Relaxed structures: GaVC2

Biaxial strain was applied to GaVC2 in the (0001) plane. Positive strain is tensile. Indices refer to the conventional cell of the ordered crystal (P3m1). The atoms and the rest of the lattice relaxed, so that the only stress is the imposed one.

GaVC2 (P3m1), +1.2% biaxial strain in the (0001) plane, relaxed in PBEsol (GPAW) (doubtful):
{"group": "P3m1", "cell": {"a": 3.434, "c": 9.302}, "sites": [["C", "1a", 0, 0, 0.7414], ["C", "1b", "1/3", "2/3", 0.5175], ["C", "1b", "1/3", "2/3", 0.9513], ["C", "1c", "2/3", "1/3", 0.2259], ["Ga", "1b", "1/3", "2/3", 0.1935], ["Ga", "1c", "2/3", "1/3", 0.4541], ["V", "1a", 0, 0, 0.9471], ["V", "1b", "1/3", "2/3", 0.7213]]}

GaVC2 (P3m1), +2.4% biaxial strain in the (0001) plane, relaxed in PBEsol (GPAW) (doubtful):
{"group": "P3m1", "cell": {"a": 3.475, "c": 9.162}, "sites": [["C", "1a", 0, 0, 0.7408], ["C", "1b", "1/3", "2/3", 0.5139], ["C", "1b", "1/3", "2/3", 0.9512], ["C", "1c", "2/3", "1/3", 0.2217], ["Ga", "1b", "1/3", "2/3", 0.1963], ["Ga", "1c", "2/3", "1/3", 0.4558], ["V", "1a", 0, 0, 0.9498], ["V", "1b", "1/3", "2/3", 0.7225]]}

GaVC2 (P3m1), +3.6% biaxial strain in the (0001) plane, relaxed in PBEsol (GPAW) (doubtful):
{"group": "P3m1", "cell": {"a": 3.516, "c": 9.039}, "sites": [["C", "1a", 0, 0, 0.7402], ["C", "1b", "1/3", "2/3", 0.5102], ["C", "1b", "1/3", "2/3", 0.9513], ["C", "1c", "2/3", "1/3", 0.2185], ["Ga", "1b", "1/3", "2/3", 0.1993], ["Ga", "1c", "2/3", "1/3", 0.4575], ["V", "1a", 0, 0, 0.9517], ["V", "1b", "1/3", "2/3", 0.7233]]}

GaVC2 (P3m1), +3.6% biaxial strain in the (0001) plane, other dimensions held, relaxed in PBEsol (GPAW) (doubtful):
{"group": "P3m1", "cell": {"a": 3.516, "c": 9.457}, "sites": [["C", "1a", 0, 0, 0.7412], ["C", "1b", "1/3", "2/3", 0.5201], ["C", "1b", "1/3", "2/3", 0.9499], ["C", "1c", "2/3", "1/3", 0.2293], ["Ga", "1b", "1/3", "2/3", 0.1941], ["Ga", "1c", "2/3", "1/3", 0.4551], ["V", "1a", 0, 0, 0.9417], ["V", "1b", "1/3", "2/3", 0.7207]]}
